Crystal record: Na3Cd2Cl7 (I4/mmm)

This crystal was derived from Rb3Cd2Cl7 (I4/mmm) by replacing Rb by Cs, then replacing Cs by Na.

Structure relaxed by r2SCAN in our DFT code. Also run on that structure: the hybrid HSE06 (our DFT code). Relaxed separately: PBEsol (our DFT code).

Computing times, on virtual CPUs of a shared AMD EPYC server
Method | k-points | One run
r2SCAN (our DFT code) | 6×6×6 | 81 s on 1 CPU
PBEsol (our DFT code) | 6×6×6 | 55 s on 1 CPU
r2SCAN+D3(BJ) (our DFT code) | 6×6×6 | 31 s on 1 CPU
TASK (VASP) | 6×6×6 | not given
HSE06 (our DFT code) | 3×3×3 | 30 s on 2 CPUs
LC-ωPBE (our DFT code) | 3×3×3 | 43 s on 2 CPUs
One run is the wall time to compute the 12-atom cell from scratch, at fixed geometry with those k-points, plus any analysis of its bands, orbitals and charges, which differs between methods.

A machine-learned potential finds that this structure, once disturbed, distorts and gains at least 108 meV per atom.

{"space_group": "I4/mmm (No. 139)", "abc_angstrom": [5.201, 5.201, 23.956], "angles": [90, 90, 90], "sites": [["Cl", "2b", 0, 0, 0.5], ["Cl", "4e", 0, 0, 0.2866], ["Cl", "8g", 0, 0.5, 0.1027], ["Na", "2a", 0, 0, 0], ["Na", "4e", 0, 0, 0.1763], ["Cd", "4e", 0, 0, 0.3906]]}

Cd has 6 Cl at 2.49 to 2.62 Å.

Property | r2SCAN | HSE06 | PBEsol
Band gap (eV) | 3.17 | 3.90 | 2.47
Formation energy (eV/atom) | −1.592 | n/a | −1.371
Volume per atom (Å³) | 27.00 | n/a | 26.43
Harmonic-mean electron mass (m_e) | 0.472 | n/a | 0.440
Long-wavelength refractive index | 1.66 | n/a | 1.75
Highest TO phonon at Γ (cm⁻¹) | 285 | n/a | 279

In r2SCAN the gap is indirect; the valence edge is mainly Cl p; the conduction edge is mainly Cd s. LC-ωPBE typically makes a semiconductor's gap 4.5 eV too wide. The hybrid LC-ωPBE in our DFT code disagrees on the band gap, giving 9.17 eV.

At 0 K, r2SCAN finds it unstable, with imaginary vibration at the zone centre (down to 94i cm⁻¹).